Relaxed structures: Ge2Bi2Te5

Biaxial strain was applied to Ge2Bi2Te5 in the (0001) plane. Positive strain is tensile. Indices refer to the conventional cell of the ordered crystal (P-3m1). The atoms and the rest of the lattice relaxed, so that the only stress is the imposed one.

Ge2Bi2Te5 (P-3m1), -0.8% biaxial strain in the (0001) plane, relaxed in r2SCAN+rVV10 (VASP):
{"group": "P-3m1", "cell": {"a": 4.27, "c": 17.624}, "sites": [["Bi", "2c", 0, 0, 0.3114], ["Ge", "2d", "1/3", "2/3", 0.0963], ["Te", "1a", 0, 0, 0], ["Te", "2d", "1/3", "2/3", 0.4122], ["Te", "2d", "1/3", "2/3", 0.8095]]}

Ge2Bi2Te5 (P-3m1), -0.8% biaxial strain in the (0001) plane, relaxed in rev-vdW-DF2 (VASP):
{"group": "P-3m1", "cell": {"a": 4.295, "c": 17.462}, "sites": [["Bi", "2c", 0, 0, 0.3154], ["Ge", "2d", "1/3", "2/3", 0.0977], ["Te", "1a", 0, 0, 0], ["Te", "2d", "1/3", "2/3", 0.4182], ["Te", "2d", "1/3", "2/3", 0.8065]]}

Ge2Bi2Te5 (P-3m1), -0.8% biaxial strain in the (0001) plane, relaxed in LDA (CP2K):
{"group": "P-3m1", "cell": {"a": 4.234, "c": 17.119}, "sites": [["Bi", "2c", 0, 0, 0.3161], ["Ge", "2d", "1/3", "2/3", 0.0979], ["Te", "1a", 0, 0, 0], ["Te", "2d", "1/3", "2/3", 0.42], ["Te", "2d", "1/3", "2/3", 0.8068]]}

Ge2Bi2Te5 (P-3m1), -1.6% biaxial strain in the (0001) plane, relaxed in r2SCAN+rVV10 (VASP):
{"group": "P-3m1", "cell": {"a": 4.236, "c": 17.755}, "sites": [["Bi", "2c", 0, 0, 0.3111], ["Ge", "2d", "1/3", "2/3", 0.0962], ["Te", "1a", 0, 0, 0], ["Te", "2d", "1/3", "2/3", 0.412], ["Te", "2d", "1/3", "2/3", 0.8099]]}

Ge2Bi2Te5 (P-3m1), -1.6% biaxial strain in the (0001) plane, relaxed in rev-vdW-DF2 (VASP):
{"group": "P-3m1", "cell": {"a": 4.261, "c": 17.603}, "sites": [["Bi", "2c", 0, 0, 0.315], ["Ge", "2d", "1/3", "2/3", 0.0975], ["Te", "1a", 0, 0, 0], ["Te", "2d", "1/3", "2/3", 0.4179], ["Te", "2d", "1/3", "2/3", 0.8069]]}

Ge2Bi2Te5 (P-3m1), -1.6% biaxial strain in the (0001) plane, relaxed in LDA (CP2K):
{"group": "P-3m1", "cell": {"a": 4.199, "c": 17.255}, "sites": [["Bi", "2c", 0, 0, 0.3156], ["Ge", "2d", "1/3", "2/3", 0.0977], ["Te", "1a", 0, 0, 0], ["Te", "2d", "1/3", "2/3", 0.4196], ["Te", "2d", "1/3", "2/3", 0.8073]]}

Ge2Bi2Te5 (P-3m1), -2.4% biaxial strain in the (0001) plane, relaxed in r2SCAN+rVV10 (VASP):
{"group": "P-3m1", "cell": {"a": 4.201, "c": 17.888}, "sites": [["Bi", "2c", 0, 0, 0.3108], ["Ge", "2d", "1/3", "2/3", 0.096], ["Te", "1a", 0, 0, 0], ["Te", "2d", "1/3", "2/3", 0.4118], ["Te", "2d", "1/3", "2/3", 0.8102]]}

Ge2Bi2Te5 (P-3m1), -2.4% biaxial strain in the (0001) plane, relaxed in rev-vdW-DF2 (VASP):
{"group": "P-3m1", "cell": {"a": 4.226, "c": 17.737}, "sites": [["Bi", "2c", 0, 0, 0.3148], ["Ge", "2d", "1/3", "2/3", 0.0975], ["Te", "1a", 0, 0, 0], ["Te", "2d", "1/3", "2/3", 0.4177], ["Te", "2d", "1/3", "2/3", 0.8071]]}

Ge2Bi2Te5 (P-3m1), -2.4% biaxial strain in the (0001) plane, relaxed in LDA (CP2K):
{"group": "P-3m1", "cell": {"a": 4.165, "c": 17.389}, "sites": [["Bi", "2c", 0, 0, 0.3153], ["Ge", "2d", "1/3", "2/3", 0.0976], ["Te", "1a", 0, 0, 0], ["Te", "2d", "1/3", "2/3", 0.4193], ["Te", "2d", "1/3", "2/3", 0.8076]]}

Ge2Bi2Te5 (P-3m1), -2.4% biaxial strain in the (0001) plane, other dimensions held, relaxed in r2SCAN+rVV10 (VASP):
{"group": "P-3m1", "cell": {"a": 4.201, "c": 17.486}, "sites": [["Bi", "2c", 0, 0, 0.3139], ["Ge", "2d", "1/3", "2/3", 0.0969], ["Te", "1a", 0, 0, 0], ["Te", "2d", "1/3", "2/3", 0.4168], ["Te", "2d", "1/3", "2/3", 0.8084]]}

Ge2Bi2Te5 (P-3m1), -2.4% biaxial strain in the (0001) plane, other dimensions held, relaxed in rev-vdW-DF2 (VASP):
{"group": "P-3m1", "cell": {"a": 4.226, "c": 17.32}, "sites": [["Bi", "2c", 0, 0, 0.3173], ["Ge", "2d", "1/3", "2/3", 0.0981], ["Te", "1a", 0, 0, 0], ["Te", "2d", "1/3", "2/3", 0.4223], ["Te", "2d", "1/3", "2/3", 0.8056]]}

Ge2Bi2Te5 (P-3m1), -2.4% biaxial strain in the (0001) plane, other dimensions held, relaxed in LDA (CP2K):
{"group": "P-3m1", "cell": {"a": 4.165, "c": 16.981}, "sites": [["Bi", "2c", 0, 0, 0.3177], ["Ge", "2d", "1/3", "2/3", 0.0982], ["Te", "1a", 0, 0, 0], ["Te", "2d", "1/3", "2/3", 0.4237], ["Te", "2d", "1/3", "2/3", 0.8062]]}
